Relaxed structures: ScC

Films of ScC with (001) faces were cut to different thicknesses. Each has the bulk's composition, and bare surfaces. The in-plane lattice was held at the bulk's, and all atoms relaxed.

ScC (Fm-3m), relaxed in rVV10 (our DFT code):
{"group": "Fm-3m", "cell": {"a": 4.701}, "sites": [["C", "4b", 0, 0, 0.5], ["Sc", "4a", 0, 0, 0]]}

The (001) surface of ScC (Fm-3m), 4.6 Å film, relaxed in r2SCAN (our DFT code):
4
Lattice="3.308 0 0 0 3.308 0 0 0 15.3164" pbc="T T F"
C 0 0 6.496
Sc 1.654 1.654 6.515
Sc 0 0 8.801
C 1.654 1.654 8.821

The (001) surface of ScC (Fm-3m), 4.6 Å film, relaxed in PBEsol (Quantum ESPRESSO):
4
Lattice="3.2743 0 0 0 3.2743 0 0 0 15.3164" pbc="T T F"
C 0 0 6.515
Sc 1.637 1.637 6.524
Sc 0 0 8.792
C 1.637 1.637 8.801

The (001) surface of ScC (Fm-3m), 4.6 Å film, relaxed in rVV10 (our DFT code):
4
Lattice="3.324 0 0 0 3.324 0 0 0 15.3164" pbc="T T F"
C 0 0 6.491
Sc 1.662 1.662 6.507
Sc 0 0 8.81
C 1.662 1.662 8.825

The (001) surface of ScC (Fm-3m), 9.3 Å film, relaxed in r2SCAN (our DFT code):
8
Lattice="3.308 0 0 0 3.308 0 0 0 19.9491" pbc="T T F"
C 0 0 6.515
Sc 1.654 1.654 6.488
Sc 0 0 8.808
C 1.654 1.654 8.814
C 0 0 11.135
Sc 1.654 1.654 11.141
C 1.654 1.654 13.435
Sc 0 0 13.461

The (001) surface of ScC (Fm-3m), 9.3 Å film, relaxed in PBEsol (Quantum ESPRESSO):
8
Lattice="3.2743 0 0 0 3.2743 0 0 0 19.9491" pbc="T T F"
Sc 1.637 1.637 6.516
C 0 0 6.555
Sc 0 0 8.818
C 1.637 1.637 8.827
C 0 0 11.123
Sc 1.637 1.637 11.132
Sc 0 0 13.433
C 1.637 1.637 13.394

The (001) surface of ScC (Fm-3m), 9.3 Å film, relaxed in rVV10 (our DFT code):
8
Lattice="3.324 0 0 0 3.324 0 0 0 19.9491" pbc="T T F"
C 0 0 6.493
Sc 1.662 1.662 6.467
Sc 0 0 8.803
C 1.662 1.662 8.806
C 0 0 11.143
Sc 1.662 1.662 11.147
Sc 0 0 13.482
C 1.662 1.662 13.456

The (001) surface of ScC (Fm-3m), 13.9 Å film, relaxed in r2SCAN (our DFT code):
12
Lattice="3.308 0 0 0 3.308 0 0 0 24.5819" pbc="T T F"
C 0 0 6.48
Sc 1.654 1.654 6.469
Sc 0 0 8.777
C 1.654 1.654 8.813
C 0 0 11.142
Sc 1.654 1.654 11.113
C 1.654 1.654 13.44
Sc 0 0 13.469
C 0 0 15.769
Sc 1.654 1.654 15.805
Sc 0 0 18.113
C 1.654 1.654 18.102

The (001) surface of ScC (Fm-3m), 13.9 Å film, relaxed in PBEsol (Quantum ESPRESSO):
12
Lattice="3.2743 0 0 0 3.2743 0 0 0 24.5819" pbc="T T F"
C 0 0 6.544
Sc 1.637 1.637 6.52
Sc 0 0 8.811
C 1.637 1.637 8.848
Sc 1.637 1.637 11.125
C 0 0 11.155
C 1.637 1.637 13.427
Sc 0 0 13.457
C 0 0 15.734
Sc 1.637 1.637 15.771
C 1.637 1.637 18.038
Sc 0 0 18.062

The (001) surface of ScC (Fm-3m), 13.9 Å film, relaxed in rVV10 (our DFT code):
12
Lattice="3.324 0 0 0 3.324 0 0 0 24.5819" pbc="T T F"
C 0 0 6.448
Sc 1.662 1.662 6.436
Sc 0 0 8.76
C 1.662 1.662 8.791
C 0 0 11.135
Sc 1.662 1.662 11.107
C 1.662 1.662 13.447
Sc 0 0 13.475
C 0 0 15.79
Sc 1.662 1.662 15.822
Sc 0 0 18.146
C 1.662 1.662 18.134

The (001) surface of ScC (Fm-3m), 18.5 Å film, relaxed in r2SCAN (our DFT code):
16
Lattice="3.308 0 0 0 3.308 0 0 0 29.2147" pbc="T T F"
Sc 1.654 1.654 6.449
C 0 0 6.463
Sc 0 0 8.761
C 1.654 1.654 8.786
C 0 0 11.113
Sc 1.654 1.654 11.098
Sc 0 0 13.441
C 1.654 1.654 13.438
C 0 0 15.777
Sc 1.654 1.654 15.774
Sc 0 0 18.117
C 1.654 1.654 18.101
C 0 0 20.429
Sc 1.654 1.654 20.454
Sc 0 0 22.765
C 1.654 1.654 22.751

The (001) surface of ScC (Fm-3m), 18.5 Å film, relaxed in PBEsol (Quantum ESPRESSO):
16
Lattice="3.2743 0 0 0 3.2743 0 0 0 29.2147" pbc="T T F"
Sc 1.637 1.637 6.525
C 0 0 6.553
Sc 0 0 8.817
C 1.637 1.637 8.849
Sc 1.637 1.637 11.133
C 0 0 11.152
C 1.637 1.637 13.45
Sc 0 0 13.453
C 0 0 15.765
Sc 1.637 1.637 15.762
Sc 0 0 18.082
C 1.637 1.637 18.063
C 0 0 20.366
Sc 1.637 1.637 20.397
Sc 0 0 22.69
C 1.637 1.637 22.662

The (001) surface of ScC (Fm-3m), 18.5 Å film, relaxed in rVV10 (our DFT code):
16
Lattice="3.324 0 0 0 3.324 0 0 0 29.2147" pbc="T T F"
C 0 0 6.419
Sc 1.662 1.662 6.404
Sc 0 0 8.731
C 1.662 1.662 8.754
C 0 0 11.096
Sc 1.662 1.662 11.078
Sc 0 0 13.434
C 1.662 1.662 13.432
C 0 0 15.782
Sc 1.662 1.662 15.78
Sc 0 0 18.136
C 1.662 1.662 18.118
C 0 0 20.461
Sc 1.662 1.662 20.484
Sc 0 0 22.811
C 1.662 1.662 22.796
